Relaxed structures: Bi2Se3

In Bi2Se3, one Bi atom in 14 was replaced by Ti, Ge or Sb. All runs used one cell of 35 atoms, in which the atoms and the lattice relaxed.

Ti substituting for Bi in Bi2Se3 (R-3m), 1 in 14, spin-polarized, relaxed in r2SCAN+D3(BJ):
{"group": "R3", "cell": {"a": 10.897, "c": 29.219}, "sites": [["Bi", "3a", 0, 0, 0.4582], ["Bi", "9b", 0.0494, 0.8104, 0.1248], ["Bi", "9b", 0.0509, 0.8084, 0.9239], ["Bi", "9b", 0.1428, 0.4249, 0.2576], ["Bi", "9b", 0.1441, 0.4287, 0.4586], ["Se", "3a", 0, 0, 0.0712], ["Se", "3a", 0, 0, 0.6438], ["Se", "3a", 0, 0, 0.8574], ["Se", "9b", 0.0417, 0.8304, 0.3029], ["Se", "9b", 0.0423, 0.8068, 0.7388], ["Se", "9b", 0.0497, 0.8103, 0.5238], ["Se", "9b", 0.1419, 0.4276, 0.0716], ["Se", "9b", 0.143, 0.4266, 0.6436], ["Se", "9b", 0.1564, 0.4462, 0.8615], ["Ti", "3a", 0, 0, 0.2481]]}

Ti substituting for Bi in Bi2Se3 (R-3m), 1 in 14, spin-polarized, relaxed in rVV10:
{"group": "R3", "cell": {"a": 11.161, "c": 28.832}, "sites": [["Bi", "3a", 0, 0, 0.543], ["Bi", "9b", 0.0477, 0.2382, 0.2095], ["Bi", "9b", 0.0495, 0.2415, 0.408], ["Bi", "9b", 0.143, 0.7158, 0.5438], ["Bi", "9b", 0.1435, 0.7194, 0.7414], ["Se", "3a", 0, 0, 0.1414], ["Se", "3a", 0, 0, 0.3541], ["Se", "3a", 0, 0, 0.9315], ["Se", "9b", 0.0428, 0.2163, 0.805], ["Se", "9b", 0.0465, 0.2384, 0.5979], ["Se", "9b", 0.0517, 0.2399, 0.0204], ["Se", "9b", 0.1399, 0.7078, 0.9308], ["Se", "9b", 0.1446, 0.7176, 0.1423], ["Se", "9b", 0.168, 0.7077, 0.3616], ["Ti", "3a", 0, 0, 0.7484]]}

Ge substituting for Bi in Bi2Se3 (R-3m), 1 in 14, relaxed in r2SCAN+D3(BJ):
{"group": "R3", "cell": {"a": 10.9, "c": 29.207}, "sites": [["Bi", "3a", 0, 0, 0.0292], ["Bi", "9b", 0.0459, 0.8084, 0.696], ["Bi", "9b", 0.0541, 0.8117, 0.4941], ["Bi", "9b", 0.1383, 0.4283, 0.0297], ["Bi", "9b", 0.1405, 0.4258, 0.8278], ["Ge", "3a", 0, 0, 0.8348], ["Se", "3a", 0, 0, 0.2144], ["Se", "3a", 0, 0, 0.4298], ["Se", "3a", 0, 0, 0.6425], ["Se", "9b", 0.0439, 0.8248, 0.8792], ["Se", "9b", 0.046, 0.8073, 0.3088], ["Se", "9b", 0.0501, 0.811, 0.0956], ["Se", "9b", 0.1427, 0.4279, 0.6427], ["Se", "9b", 0.1435, 0.4293, 0.4283], ["Se", "9b", 0.1447, 0.4275, 0.2144]]}

Ge substituting for Bi in Bi2Se3 (R-3m), 1 in 14, relaxed in rVV10:
{"group": "R3", "cell": {"a": 11.132, "c": 28.996}, "sites": [["Bi", "3a", 0, 0, 0.0278], ["Bi", "9b", 0.0467, 0.8086, 0.6944], ["Bi", "9b", 0.0525, 0.8107, 0.4959], ["Bi", "9b", 0.1385, 0.4284, 0.0283], ["Bi", "9b", 0.141, 0.4253, 0.8296], ["Ge", "3a", 0, 0, 0.8341], ["Se", "3a", 0, 0, 0.2177], ["Se", "3a", 0, 0, 0.4293], ["Se", "3a", 0, 0, 0.6394], ["Se", "9b", 0.0445, 0.8226, 0.882], ["Se", "9b", 0.0446, 0.807, 0.3058], ["Se", "9b", 0.0499, 0.8105, 0.0953], ["Se", "9b", 0.1427, 0.428, 0.6397], ["Se", "9b", 0.1439, 0.4277, 0.2176], ["Se", "9b", 0.1445, 0.4303, 0.4287]]}

Sb substituting for Bi in Bi2Se3 (R-3m), 1 in 14, relaxed in r2SCAN+D3(BJ):
{"group": "R3", "cell": {"a": 10.942, "c": 29.397}, "sites": [["Bi", "3a", 0, 0, 0.5417], ["Bi", "9b", 0.0454, 0.2385, 0.2084], ["Bi", "9b", 0.0465, 0.2385, 0.4107], ["Bi", "9b", 0.142, 0.7131, 0.5419], ["Bi", "9b", 0.1448, 0.7178, 0.7442], ["Sb", "3a", 0, 0, 0.7418], ["Se", "3a", 0, 0, 0.142], ["Se", "3a", 0, 0, 0.3578], ["Se", "3a", 0, 0, 0.9279], ["Se", "9b", 0.0479, 0.2401, 0.8098], ["Se", "9b", 0.0483, 0.2383, 0.5945], ["Se", "9b", 0.0494, 0.2384, 0.0245], ["Se", "9b", 0.142, 0.7146, 0.9282], ["Se", "9b", 0.1434, 0.7152, 0.1424], ["Se", "9b", 0.1512, 0.7124, 0.3583]]}

Sb substituting for Bi in Bi2Se3 (R-3m), 1 in 14, relaxed in rVV10:
{"group": "R3", "cell": {"a": 11.177, "c": 29.119}, "sites": [["Bi", "3a", 0, 0, 0.3138], ["Bi", "9b", 0.0468, 0.8089, 0.9803], ["Bi", "9b", 0.0505, 0.811, 0.7814], ["Bi", "9b", 0.1407, 0.4283, 0.3137], ["Bi", "9b", 0.1416, 0.4281, 0.1148], ["Sb", "3a", 0, 0, 0.1164], ["Se", "3a", 0, 0, 0.5026], ["Se", "3a", 0, 0, 0.7149], ["Se", "3a", 0, 0, 0.926], ["Se", "9b", 0.046, 0.8166, 0.1686], ["Se", "9b", 0.0471, 0.8085, 0.5924], ["Se", "9b", 0.0485, 0.81, 0.3813], ["Se", "9b", 0.142, 0.4276, 0.7142], ["Se", "9b", 0.1431, 0.4283, 0.9261], ["Se", "9b", 0.144, 0.4283, 0.5026]]}
